Relaxed structures: LaRhSi

Films of LaRhSi with (001) faces were cut to different thicknesses. Each has the bulk's composition, and bare surfaces. The in-plane lattice was held at the bulk's, and all atoms relaxed.

LaRhSi (P213), relaxed in r2SCAN+D3(BJ)+SOC:
{"group": "P2_13", "cell": {"a": 6.36}, "sites": [["La", "4a", 0.1128, 0.1128, 0.1128], ["Rh", "4a", 0.173, 0.327, 0.673], ["Si", "4a", 0.09, 0.59, 0.91]]}

The (001) surface of LaRhSi (P213), 6.3 Å film, relaxed in r2SCAN:
12
Lattice="6.3913 0 0 0 6.3913 0 0 0 18.3661" pbc="T T F"
Rh 2.184 5.164 6.575
La 0.627 2.905 6.943
Si 3.677 3.55 7.321
La 3.882 0.528 8.113
Si 0.65 5.9 8.072
Rh 5.418 4.324 8.707
Rh 0.973 1.128 9.659
Si 5.741 2.704 10.294
La 2.509 3.723 10.253
Si 2.714 0.354 11.045
La 5.764 6.1 11.424
Rh 4.207 1.968 11.791

The (001) surface of LaRhSi (P213), 6.3 Å film, relaxed in PBEsol:
12
Lattice="6.3344 0 0 0 6.3344 0 0 0 18.3661" pbc="T T F"
Rh 2.248 5.088 6.57
La 0.664 2.878 6.978
Si 3.716 3.509 7.386
Si 0.691 5.856 8.018
La 3.883 0.501 8.125
Rh 5.414 4.339 8.784
Rh 0.92 1.172 9.582
La 2.451 3.668 10.241
Si 5.644 2.689 10.348
Si 2.619 0.342 10.98
La 5.67 6.045 11.389
Rh 4.086 1.921 11.796

The (001) surface of LaRhSi (P213), 6.3 Å film, relaxed in r2SCAN+D3(BJ)+SOC:
12
Lattice="6.36 0 0 0 6.36 0 0 0 18.3661" pbc="T T F"
Rh 2.201 5.141 6.552
La 0.641 2.888 6.914
Si 3.684 3.535 7.324
Si 0.661 5.875 8.041
La 3.885 0.521 8.126
Rh 5.413 4.301 8.719
Rh 0.947 1.121 9.647
La 2.475 3.701 10.24
Si 5.699 2.695 10.325
Si 2.676 0.355 11.042
La 5.719 6.068 11.452
Rh 4.159 1.961 11.814

The (001) surface of LaRhSi (P213), 9.5 Å film, relaxed in r2SCAN:
18
Lattice="6.3913 0 0 0 6.3913 0 0 0 21.5334" pbc="T T F"
La 0.827 2.827 6.747
Rh 2.242 5.25 6.701
Si 3.804 3.646 7.29
La 3.913 0.536 8.106
Si 0.543 5.758 8.166
Rh 5.588 3.878 8.732
Rh 0.78 1.303 9.406
La 2.429 3.855 10.124
Si 5.618 2.541 10.628
Si 2.422 0.654 10.905
La 5.625 5.732 11.409
Rh 3.976 1.893 12.127
Rh 2.392 5.708 12.802
La 0.717 2.66 13.428
Si 3.739 3.829 13.367
Si 0.608 5.941 14.243
La 4.022 0.368 14.786
Rh 5.438 4.337 14.832

The (001) surface of LaRhSi (P213), 9.5 Å film, relaxed in PBEsol:
18
Lattice="6.3344 0 0 0 6.3344 0 0 0 21.5334" pbc="T T F"
La 0.849 2.771 6.802
Rh 2.243 5.248 6.753
Si 3.761 3.622 7.345
La 3.892 0.548 8.146
Si 0.528 5.687 8.207
Rh 5.544 3.818 8.77
Rh 0.747 1.33 9.365
La 2.408 3.849 10.147
Si 5.543 2.491 10.668
Si 2.376 0.676 10.866
La 5.575 5.653 11.386
Rh 3.914 1.838 12.169
Rh 2.377 5.683 12.764
Si 3.696 3.815 13.327
La 0.725 2.619 13.388
Si 0.594 5.879 14.188
La 4.016 0.396 14.732
Rh 5.41 4.254 14.78

The (001) surface of LaRhSi (P213), 9.5 Å film, relaxed in r2SCAN+D3(BJ)+SOC:
18
Lattice="6.36 0 0 0 6.36 0 0 0 21.5334" pbc="T T F"
La 0.823 2.801 6.746
Rh 2.231 5.237 6.695
Si 3.784 3.632 7.293
La 3.901 0.543 8.115
Si 0.542 5.731 8.169
Rh 5.558 3.862 8.742
Rh 0.776 1.307 9.4
La 2.417 3.842 10.123
Si 5.587 2.528 10.634
Si 2.407 0.652 10.899
La 5.597 5.698 11.41
Rh 3.956 1.873 12.133
Rh 2.378 5.679 12.791
La 0.721 2.637 13.418
Si 3.722 3.809 13.365
Si 0.604 5.908 14.241
La 4.003 0.379 14.788
Rh 5.411 4.303 14.839

The (001) surface of LaRhSi (P213), 12.7 Å film, relaxed in r2SCAN:
24
Lattice="6.3913 0 0 0 6.3913 0 0 0 24.7007" pbc="T T F"
Rh 2.05 5.138 6.5
La 0.596 2.957 6.779
Si 3.692 3.653 7.138
Si 0.628 5.884 8.14
La 3.813 0.68 8.227
Rh 5.385 4.26 8.622
Rh 1.161 1.104 9.677
La 2.469 3.865 10.07
Si 5.868 2.614 10.178
Si 2.614 0.492 11.364
La 5.704 5.645 11.463
Rh 4.288 2.055 11.768
Rh 2.103 5.25 12.933
La 0.687 2.449 13.237
Si 3.777 3.688 13.337
Si 0.524 5.81 14.522
La 3.922 0.67 14.631
Rh 5.23 4.299 15.024
Rh 1.007 1.064 16.078
La 2.578 3.876 16.474
Si 5.763 2.688 16.561
Si 2.699 0.458 17.563
La 5.795 6.153 17.921
Rh 4.341 1.943 18.2

The (001) surface of LaRhSi (P213), 12.7 Å film, relaxed in PBEsol:
24
Lattice="6.3344 0 0 0 6.3344 0 0 0 24.7007" pbc="T T F"
La 0.923 2.818 6.75
Rh 2.35 5.219 6.661
Si 3.869 3.583 7.251
Si 0.687 5.793 8.13
La 3.951 0.563 8.186
Rh 5.644 3.95 8.68
Rh 0.948 1.294 9.495
La 2.474 3.808 10.044
Si 5.667 2.571 10.502
Si 2.504 0.598 11.079
La 5.555 5.702 11.399
Rh 4.046 2.106 12.002
Rh 2.288 5.273 12.699
La 0.779 2.535 13.302
Si 3.83 3.765 13.622
Si 0.667 5.739 14.199
La 3.86 0.641 14.657
Rh 5.386 4.462 15.205
Rh 0.691 0.783 16.021
La 2.384 3.73 16.514
Si 5.647 2.626 16.57
Si 2.466 0.416 17.45
Rh 3.984 2.052 18.04
La 5.412 5.985 17.951

The (001) surface of LaRhSi (P213), 12.7 Å film, relaxed in r2SCAN+D3(BJ)+SOC:
24
Lattice="6.36 0 0 0 6.36 0 0 0 24.7007" pbc="T T F"
Rh 2.042 5.118 6.505
La 0.598 2.911 6.8
Si 3.678 3.632 7.141
Si 0.628 5.859 8.142
La 3.811 0.677 8.241
Rh 5.352 4.249 8.635
Rh 1.153 1.107 9.678
La 2.46 3.852 10.073
Si 5.834 2.609 10.188
Si 2.603 0.491 11.358
La 5.669 5.613 11.477
Rh 4.27 2.043 11.78
Rh 2.09 5.223 12.921
La 0.691 2.433 13.224
Si 3.757 3.671 13.343
Si 0.526 5.789 14.513
La 3.9 0.672 14.628
Rh 5.207 4.287 15.023
Rh 1.008 1.069 16.066
La 2.549 3.857 16.46
Si 5.732 2.679 16.558
Si 2.682 0.452 17.56
La 5.762 6.091 17.901
Rh 4.318 1.938 18.196
